Crystal record: PtNi7Ge4 (P-3m1)

The starting structure is that of Ni2Ge (P6_3/mmc), with 1/8 of the Ni replaced by Pt in one ordered arrangement.

The geometry is from r2SCAN (our DFT code, 500 eV cutoff) under symmetry constraints. Values from the hybrid HSE06 (our DFT code), PBEsol (our DFT code) and the machine-learned potential SevenNet-0 follow a separate relaxation.

Computing times, on virtual CPUs of a shared AMD EPYC server
Method | k-points | One run
r2SCAN (our DFT code) | 9×9×3 | 74 s on 1 CPU
r2SCAN (VASP) | 9×9×3 | not given
PBEsol (our DFT code) | 9×9×3 | 38 s on 1 CPU
TASK (VASP) | 9×9×3 | not given
r2SCAN+rVV10 (our DFT code) | 9×9×3 | 38 s on 1 CPU
HSE06 (our DFT code) | 9×9×3 | 61 s on 8 CPUs
SevenNet-0 | n/a | 1.3 s on 1 CPU
One run is the wall time to compute the 12-atom cell from scratch, at fixed geometry with those k-points, plus any analysis of its bands, orbitals and charges, which differs between methods.

A machine-learned potential finds that this structure, once disturbed, distorts and gains at least 28 meV per atom. The properties listed below are for a state with no moment on Ni. HSE06 tends to make a metal's bands too wide and its moments too large, so a GGA is often nearer to measurement. The density of states is a broadened average over interpolated bands, and can be 20% or more from the value at the Fermi level itself.

{"space_group": "P-3m1 (No. 164)", "abc_angstrom": [4.003, 4.003, 10.348], "angles": [90, 90, 120], "sites": [["Ni", "2d", 0.6667, 0.3333, 0.1392], ["Ni", "2d", 0.3333, 0.6667, 0.3803], ["Ni", "2c", 0, 0, 0.2582], ["Ni", "1b", 0, 0, 0.5], ["Ge", "2d", 0.6667, 0.3333, 0.3782], ["Ge", "2d", 0.3333, 0.6667, 0.1395], ["Pt", "1a", 0, 0, 0]]}

At 0 K, SevenNet-0 finds it unstable against strain.

Method | Formation energy (eV/atom) | Volume per atom (Å³) | Density of states within 0.4 eV of E_F (states/eV per atom)
r2SCAN | −0.239 | 11.97 | 0.52
HSE06 | −0.329 | 11.89 | 0.37
PBEsol | −0.337 | 11.86 | 0.54
SevenNet-0 | −0.310 | 12.38 | n/a

It has no band gap in r2SCAN, and the states at the Fermi level are mainly Ni d. It has none in HSE06 either.